Crystal record: Sr2CaO3 (Fddd)

The starting structure is a calculated one from the Alexandria database (agm005755381).

Method
We optimised the atoms and lattice with plane-wave r2SCAN in VASP, keeping the symmetry. For comparison we relaxed it with the machine-learned potential MACE-MPA-0.

Computing times, on virtual CPUs of a shared Intel Xeon server
Method | k-points | One run
r2SCAN (VASP) | 4×4×4 | 4.8 min on 16 CPUs
M05 (VASP) | 2×2×2 | 31 min on 16 CPUs
HSE06 (VASP) | 2×2×2 | 17 min on 16 CPUs
MACE-MPA-0 | n/a | 1.3 s on 1 CPU
One run is the wall time to compute the 24-atom cell from scratch, at fixed geometry with those k-points, plus any analysis of its bands, orbitals and charges, which differs between methods. Semilocal runs correct the energies, forces and stresses of HSE06 (VASP) for a coarse k-mesh, and a single run's time leaves them out.

Structure
Orthorhombic, Fddd (No. 70, origin choice 1), with a = 7.149 Å, b = 10.107 Å, c = 21.434 Å
O 16e (0.239, 0, 0), 32h (0.005, 0.2444, 0.0858)
Ca 16g (0, 0, 0.0831)
Sr 16g (0, 0, 0.4160), 16g (0, 0, 0.2490)

Sr has 6 O at 2.51 to 2.61 Å; Ca has 6 O at 2.47 Å.

Properties
Property | r2SCAN | MACE-MPA-0
Formation energy (eV/atom) | −3.066 | −2.911
Bulk modulus (GPa) | n/a | 89

AK13 in the program VASP has no result, as it failed a test of convergence.

Stability
At 0 K, PBEsol in the program VASP finds no imaginary vibration at the zone centre.